Relaxed structures: Na3N

In Na3N, one N atom in 8 was replaced by C or O. All runs used one cell of 32 atoms, in which the atoms and the lattice relaxed.

Na3N (P6/mmm), relaxed in PBEsol (VASP):
{"group": "P6/mmm", "cell": {"a": 4.429, "c": 4.719}, "sites": [["N", "1a", 0, 0, 0], ["Na", "1b", 0, 0, 0.5], ["Na", "2c", "1/3", "2/3", 0]]}

C substituting for N in Na3N (P6/mmm), 1 in 8, relaxed in PBEsol (VASP):
{"group": "P6/mmm", "cell": {"a": 8.917, "c": 9.499}, "sites": [["C", "1a", 0, 0, 0], ["N", "1b", 0, 0, 0.5], ["N", "3f", 0, 0.5, 0], ["N", "3g", 0, 0.5, 0.5], ["Na", "2c", "1/3", "2/3", 0], ["Na", "2d", "1/3", "2/3", 0.5], ["Na", "2e", 0, 0, 0.2573], ["Na", "6i", 0, 0.5, 0.2506], ["Na", "6l", 0.1699, 0.3397, 0], ["Na", "6m", 0.167, 0.334, 0.5]]}

O substituting for N in Na3N (P6/mmm), 1 in 8, relaxed in PBEsol (VASP):
{"group": "P6/mmm", "cell": {"a": 8.841, "c": 9.436}, "sites": [["N", "1b", 0, 0, 0.5], ["N", "3f", 0, 0.5, 0], ["N", "3g", 0, 0.5, 0.5], ["Na", "2c", "1/3", "2/3", 0], ["Na", "2d", "1/3", "2/3", 0.5], ["Na", "2e", 0, 0, 0.2493], ["Na", "6i", 0, 0.5, 0.2514], ["Na", "6l", 0.1684, 0.3368, 0], ["Na", "6m", 0.167, 0.3341, 0.5], ["O", "1a", 0, 0, 0]]}
